Fe2CuNi (P4/mmm)

Fe2CuNi was built from Fe2CoNi (P4/mmm; itself made from NiFe by substitution) by replacing Co by Cu.

How was it computed?
PBE: plane-wave DFT (VASP), gave the structure
MACE-MPA-0: machine-learned potential, relaxed for itself

Computing times, on virtual CPUs of a shared server
Method | k-points | One run
PBE (VASP) | 16×16×6 | 2.7 min on 2 CPUs
MACE-MPA-0 | n/a | under 1 s on 1 CPU
One run is the wall time to compute the 4-atom cell from scratch, at fixed geometry with those k-points, plus any analysis of its bands, orbitals and charges, which differs between methods.

The density of states is a broadened average over interpolated bands, and can be 20% or more from the value at the Fermi level itself. Bulk Fe2CuNi (Fe2CuNi) was computed with parallel spins. At its relaxed geometry under PBE, the lower of two antiparallel starts ends about 15 meV per magnetic atom higher, and no other order was tried.

Where are the atoms?
The crystal is tetragonal (P4/mmm). Its primitive cell in extended XYZ format, in Å:
4
Lattice="2.5223 0 0 0 2.5223 0 0 0 7.3222" pbc="T T T"
Fe 0 0 5.548
Fe 0 0 1.775
Cu 1.261 1.261 3.661
Ni 1.261 1.261 0

What does the calculation predict?
Property | PBE | MACE-MPA-0
Formation energy (eV/atom) | 0.044 | 0.046
Spin moment per atom (μB) | 1.49 | n/a
Volume per atom (Å³) | 11.65 | 11.70
Bulk modulus (GPa) | n/a | 173
Density of states within 0.4 eV of E_F (states/eV per atom) | 0.82 | n/a

It has no band gap in PBE.

What is known of its stability?
At 0 K, MACE-MPA-0 finds no imaginary vibration in a supercell of 64 atoms. In PBE it is unstable against its elements.